Relaxed structures: URe2

In URe2, a fraction x of the U atoms was replaced by Sc. Every composition used one cell of 12 atoms with 4 of these sites, and the atoms and the lattice relaxed.

URe2 (P63/mmc), unstable to distortion according to a learned potential, relaxed in PBEsol:
{"group": "P6_3/mmc", "cell": {"a": 5.473, "c": 8.122}, "sites": [["Re", "2a", 0, 0, 0], ["Re", "6h", 0.1714, 0.3427, 0.75], ["U", "4f", "1/3", "2/3", 0.0871]]}

Sc3URe8 (P3m1), spin-polarized, relaxed in r2SCAN (doubtful):
{"group": "P3m1", "cell": {"a": 5.275, "c": 8.723}, "sites": [["Re", "1a", 0, 0, 0.0014], ["Re", "1a", 0, 0, 0.501], ["Re", "3d", 0.1705, 0.3411, 0.746], ["Re", "3d", 0.3434, 0.1717, 0.2554], ["Sc", "1b", "1/3", "2/3", 0.4385], ["Sc", "1c", "2/3", "1/3", 0.5629], ["Sc", "1c", "2/3", "1/3", 0.9337], ["U", "1b", "1/3", "2/3", 0.0583]]}

ScRe2 (P63/mmc), relaxed in PBEsol:
{"group": "P6_3/mmc", "cell": {"a": 5.24, "c": 8.511}, "sites": [["Re", "2a", 0, 0, 0], ["Re", "6h", 0.1716, 0.3432, 0.75], ["Sc", "4f", "1/3", "2/3", 0.0623]]}
